IrPtCu (C2/m)

IrPtCu was modelled from CoPtCu (C2/m; itself made from Cu by substitution) by replacing Co by Ir.

PBEsol: plane-wave DFT (VASP), gave the structure
MACE-MPA-0: machine-learned potential, relaxed for itself

Computing times, on virtual CPUs of a shared Intel Xeon server
Method | k-points | One run
PBEsol (VASP) | 14×8×14 | 2.4 min on 8 CPUs
MACE-MPA-0 | n/a | under 1 s on 1 CPU
One run is the wall time to compute the 6-atom cell from scratch, at fixed geometry with those k-points, plus any analysis of its bands, orbitals and charges, which differs between methods.

The density of states is a broadened average over interpolated bands, and can be 20% or more from the value at the Fermi level itself. The k-mesh alone can make changes of about 3% in the density of states, so its trend here is hardly resolved.

Method | Formation energy (eV/atom) | Volume per atom (Å³) | Bulk modulus (GPa) | Density of states within 0.4 eV of E_F (states/eV per atom)
PBEsol | 0.061 | 13.69 | n/a | 1.03
MACE-MPA-0 | 0.048 | 14.14 | 235 | n/a

It has no band gap in PBEsol, and the states at the Fermi level are mainly Ir d and Pt d.

At 0 K, MACE-MPA-0 finds no imaginary vibration in a supercell of 48 atoms. In PBEsol it is unstable against its elements.

The crystal is monoclinic (C2/m). Its primitive cell in extended XYZ format, in Å:
6
Lattice="0 2.6843 0 -1.1808 0 5.1823 5.8907 -1.3422 0.0664" pbc="T T T"
Ir 0 0 0
Ir -0.59 0 2.591
Cu 3.723 0 0.906
Cu 0.987 1.342 4.342
Pt 1.566 1.342 1.712
Pt 3.144 0 3.537